Relaxed structures: Zn2SeTe

In Zn2SeTe, one Te atom in 6 (site 1 of 3) was replaced by Br, Sb or I. All runs used one cell of 24 atoms, in which the atoms and the lattice relaxed.

Zn2SeTe (Pm), relaxed in PBEsol (VASP):
{"group": "Pm", "cell": {"a": 7.165, "b": 4.148, "c": 10.123, "beta": 90.19}, "sites": [["Se", "1a", 0.3345, 0, 0.4179], ["Se", "1b", 0.174, 0.5, 0.091], ["Se", "1b", 0.4932, 0.5, 0.7439], ["Te", "1a", 0.0049, 0, 0.7564], ["Te", "1a", 0.6599, 0, 0.076], ["Te", "1b", 0.8318, 0.5, 0.4155], ["Zn", "1a", 0.0153, 0, 0.4996], ["Zn", "1a", 0.323, 0, 0.1754], ["Zn", "1a", 0.6505, 0, 0.8185], ["Zn", "1b", 0.182, 0.5, 0.8477], ["Zn", "1b", 0.4848, 0.5, 0.5005], ["Zn", "1b", 0.846, 0.5, 0.1577]]}

Zn2SeTe (Pm), relaxed in PBE+D4 (CP2K):
{"group": "Pm", "cell": {"a": 7.216, "b": 4.183, "c": 10.205, "beta": 90.22}, "sites": [["Se", "1a", 0.3352, 0, 0.4181], ["Se", "1b", 0.1733, 0.5, 0.0921], ["Se", "1b", 0.4937, 0.5, 0.7438], ["Te", "1a", 0.0064, 0, 0.7563], ["Te", "1a", 0.6593, 0, 0.0746], ["Te", "1b", 0.8312, 0.5, 0.4157], ["Zn", "1a", 0.0155, 0, 0.4991], ["Zn", "1a", 0.3236, 0, 0.1758], ["Zn", "1a", 0.651, 0, 0.8165], ["Zn", "1b", 0.1832, 0.5, 0.8489], ["Zn", "1b", 0.4839, 0.5, 0.5011], ["Zn", "1b", 0.8435, 0.5, 0.158]]}

Br substituting for Te (site 1 of 3) in Zn2SeTe (Pm), 1 in 6, relaxed in PBEsol (VASP):
24
Lattice="-7.2087 4.15 0.0068 7.2087 4.15 -0.0068 0.0095 -4.15 -10.1427" pbc="T T T"
Te 2.432 0 -9.378
Te -4.763 0 -9.33
Se -1.24 -2.061 -9.231
Se -1.24 2.061 -9.231
Zn 1.107 -2.074 -8.527
Zn 1.107 2.074 -8.527
Zn -2.323 0 -8.368
Zn 4.886 0 -8.393
Se -2.404 0 -5.909
Te -5.976 2.089 -5.895
Te 1.232 2.061 -5.901
Se -2.388 4.15 -5.902
Zn -0.085 4.15 -5.16
Zn -0.122 0 -5.075
Zn -3.463 2.076 -5.071
Zn 3.746 2.074 -5.077
Se -3.562 2.098 -2.6
Se 3.647 2.052 -2.607
Te -0.019 0 -2.471
Br -0.044 4.15 -2.504
Zn -4.683 4.15 -1.787
Zn 2.591 4.15 -1.842
Zn -1.365 2.033 -1.527
Zn -1.365 6.267 -1.527

Br substituting for Te (site 1 of 3) in Zn2SeTe (Pm), 1 in 6, relaxed in PBE+D4 (CP2K):
24
Lattice="-7.2729 4.185 0.0034 7.2729 4.185 -0.0034 0.0047 -4.185 -10.2258" pbc="T T T"
Te -4.792 0 -9.423
Te 2.431 0 -9.434
Se -1.263 -2.081 -9.307
Se -1.263 2.081 -9.307
Zn 1.102 -2.121 -8.603
Zn 1.102 2.121 -8.603
Zn 4.912 0 -8.459
Zn -2.345 0 -8.42
Se -2.418 0 -5.95
Te 1.247 2.078 -5.953
Te -6.026 2.107 -5.95
Se -2.4 4.185 -5.949
Zn -0.073 4.185 -5.203
Zn -0.115 0 -5.107
Zn -3.496 2.094 -5.125
Zn 3.777 2.091 -5.128
Se -3.598 2.111 -2.629
Se 3.675 2.074 -2.633
Te -0.02 0 -2.482
Br -0.039 4.185 -2.521
Zn -4.72 4.185 -1.827
Zn 2.611 4.185 -1.83
Zn -1.387 2.057 -1.543
Zn -1.387 6.313 -1.543

Sb substituting for Te (site 1 of 3) in Zn2SeTe (Pm), 1 in 6, relaxed in PBEsol (VASP):
24
Lattice="-7.2107 4.0829 0.0337 7.2107 4.0829 -0.0337 0.0477 -4.0829 -10.1949" pbc="T T T"
Te 2.498 0 -9.463
Te -4.717 0 -9.409
Se -1.217 -2.048 -9.249
Se -1.217 2.048 -9.249
Zn 1.144 -2.032 -8.592
Zn 1.144 2.032 -8.592
Zn -2.304 0 -8.382
Zn 4.893 0 -8.411
Te -5.963 2.04 -5.951
Te 1.248 2.043 -5.984
Se -2.381 0 -5.922
Se -2.382 4.083 -5.934
Zn -0.087 0 -5.096
Zn -3.475 2.049 -5.071
Zn 3.736 2.034 -5.105
Zn -0.095 4.083 -5.068
Se -3.526 2.044 -2.602
Se 3.684 2.039 -2.636
Te -0.022 0 -2.487
Sb 0.016 4.083 -2.526
Zn 2.516 4.083 -1.888
Zn -4.675 4.083 -1.829
Zn -1.309 2.108 -1.511
Zn -1.309 6.058 -1.511

I substituting for Te (site 1 of 3) in Zn2SeTe (Pm), 1 in 6, relaxed in PBEsol (VASP):
24
Lattice="-7.2271 4.1982 0.0085 7.2271 4.1982 -0.0085 0.0119 -4.1982 -10.1332" pbc="T T T"
Te -4.776 0 -9.317
Te 2.441 0 -9.336
Se -1.246 -2.093 -9.195
Se -1.246 2.093 -9.195
Zn 1.121 -2.105 -8.529
Zn 1.121 2.105 -8.529
Zn -2.323 0 -8.368
Zn 4.907 0 -8.39
Se -2.421 0 -5.9
Te -5.996 2.127 -5.891
Te 1.231 2.072 -5.899
Se -2.429 4.198 -5.905
Zn -0.093 4.198 -5.293
Zn -0.134 0 -5.088
Zn -3.467 2.089 -5.086
Zn 3.76 2.109 -5.094
Se -3.576 2.128 -2.596
Se 3.651 2.07 -2.604
Te -0.015 0 -2.477
I -0.032 4.198 -2.475
Zn -4.69 4.198 -1.786
Zn 2.722 4.198 -1.79
Zn -1.403 1.967 -1.486
Zn -1.403 6.429 -1.486

I substituting for Te (site 1 of 3) in Zn2SeTe (Pm), 1 in 6, relaxed in PBE+D4 (CP2K):
24
Lattice="-7.2925 4.2326 0.0046 7.2925 4.2326 -0.0046 0.0065 -4.2326 -10.2187" pbc="T T T"
Te -4.82 0 -9.411
Te 2.472 0 -9.42
Se -1.248 -2.11 -9.262
Se -1.248 2.11 -9.262
Zn 1.148 -2.117 -8.593
Zn 1.148 2.117 -8.593
Zn -2.354 0 -8.452
Zn 4.95 0 -8.455
Se -2.472 0 -5.961
Se -2.464 4.233 -5.954
Te -6.064 2.145 -5.938
Te 1.229 2.087 -5.942
Zn -0.113 4.233 -5.332
Zn -0.171 0 -5.149
Zn -3.513 2.112 -5.128
Zn 3.779 2.121 -5.133
Se -3.598 2.144 -2.617
Se 3.694 2.088 -2.621
Te -0.014 0 -2.511
I -0.034 4.233 -2.493
Zn -4.732 4.233 -1.823
Zn 2.738 4.233 -1.815
Zn -1.406 1.975 -1.484
Zn -1.406 6.491 -1.484
